Relaxed structures: NaYSe2

Biaxial strain was applied to NaYSe2 in the (0001) plane. Positive strain is tensile. Indices refer to the conventional cell of the ordered crystal (R-3m). On the cubic axes of the simpler crystal in which Na and Y aren't told apart, (0001) is of the type {111}. The atoms and the rest of the lattice relaxed, so that the only stress is the imposed one.

NaYSe2 (R-3m), relaxed in revPBE (GPAW):
{"group": "R-3m", "cell": {"a": 4.176, "c": 21.345}, "sites": [["Na", "3a", 0, 0, 0], ["Se", "6c", 0, 0, 0.242], ["Y", "3b", 0, 0, 0.5]]}

NaYSe2 (R-3m), relaxed in PBE (CP2K):
{"group": "R-3m", "cell": {"a": 4.15, "c": 21.095}, "sites": [["Na", "3a", 0, 0, 0], ["Se", "6c", 0, 0, 0.2428], ["Y", "3b", 0, 0, 0.5]]}

NaYSe2 (R-3m), -0.8% biaxial strain in the (0001) plane, relaxed in PBEsol (Quantum ESPRESSO):
{"group": "R-3m", "cell": {"a": 4.053, "c": 20.821}, "sites": [["Na", "3a", 0, 0, 0], ["Se", "6c", 0, 0, 0.2437], ["Y", "3b", 0, 0, 0.5]]}

NaYSe2 (R-3m), -0.8% biaxial strain in the (0001) plane, relaxed in revPBE (GPAW):
{"group": "R-3m", "cell": {"a": 4.143, "c": 21.456}, "sites": [["Na", "3a", 0, 0, 0], ["Se", "6c", 0, 0, 0.2422], ["Y", "3b", 0, 0, 0.5]]}

NaYSe2 (R-3m), -0.8% biaxial strain in the (0001) plane, relaxed in PBE (CP2K):
{"group": "R-3m", "cell": {"a": 4.117, "c": 21.211}, "sites": [["Na", "3a", 0, 0, 0], ["Se", "6c", 0, 0, 0.243], ["Y", "3b", 0, 0, 0.5]]}

NaYSe2 (R-3m), -1.6% biaxial strain in the (0001) plane, relaxed in PBEsol (Quantum ESPRESSO):
{"group": "R-3m", "cell": {"a": 4.02, "c": 20.951}, "sites": [["Na", "3a", 0, 0, 0], ["Se", "6c", 0, 0, 0.2439], ["Y", "3b", 0, 0, 0.5]]}

NaYSe2 (R-3m), -1.6% biaxial strain in the (0001) plane, relaxed in revPBE (GPAW):
{"group": "R-3m", "cell": {"a": 4.109, "c": 21.568}, "sites": [["Na", "3a", 0, 0, 0], ["Se", "6c", 0, 0, 0.2425], ["Y", "3b", 0, 0, 0.5]]}

NaYSe2 (R-3m), -1.6% biaxial strain in the (0001) plane, relaxed in PBE (CP2K):
{"group": "R-3m", "cell": {"a": 4.084, "c": 21.326}, "sites": [["Na", "3a", 0, 0, 0], ["Se", "6c", 0, 0, 0.2432], ["Y", "3b", 0, 0, 0.5]]}

NaYSe2 (R-3m), -2.4% biaxial strain in the (0001) plane, relaxed in PBEsol (Quantum ESPRESSO):
{"group": "R-3m", "cell": {"a": 3.988, "c": 21.08}, "sites": [["Na", "3a", 0, 0, 0], ["Se", "6c", 0, 0, 0.2441], ["Y", "3b", 0, 0, 0.5]]}

NaYSe2 (R-3m), -2.4% biaxial strain in the (0001) plane, relaxed in revPBE (GPAW):
{"group": "R-3m", "cell": {"a": 4.076, "c": 21.679}, "sites": [["Na", "3a", 0, 0, 0], ["Se", "6c", 0, 0, 0.2427], ["Y", "3b", 0, 0, 0.5]]}

NaYSe2 (R-3m), -2.4% biaxial strain in the (0001) plane, relaxed in PBE (CP2K):
{"group": "R-3m", "cell": {"a": 4.051, "c": 21.441}, "sites": [["Na", "3a", 0, 0, 0], ["Se", "6c", 0, 0, 0.2434], ["Y", "3b", 0, 0, 0.5]]}

NaYSe2 (R-3m), -2.4% biaxial strain in the (0001) plane, other dimensions held, relaxed in PBEsol (Quantum ESPRESSO):
{"group": "R-3m", "cell": {"a": 3.988, "c": 20.692}, "sites": [["Na", "3a", 0, 0, 0], ["Se", "6c", 0, 0, 0.2449], ["Y", "3b", 0, 0, 0.5]]}

NaYSe2 (R-3m), -2.4% biaxial strain in the (0001) plane, other dimensions held, relaxed in revPBE (GPAW):
{"group": "R-3m", "cell": {"a": 4.076, "c": 21.346}, "sites": [["Na", "3a", 0, 0, 0], ["Se", "6c", 0, 0, 0.2434], ["Y", "3b", 0, 0, 0.5]]}

NaYSe2 (R-3m), -2.4% biaxial strain in the (0001) plane, other dimensions held, relaxed in PBE (CP2K):
{"group": "R-3m", "cell": {"a": 4.051, "c": 21.1}, "sites": [["Na", "3a", 0, 0, 0], ["Se", "6c", 0, 0, 0.2442], ["Y", "3b", 0, 0, 0.5]]}
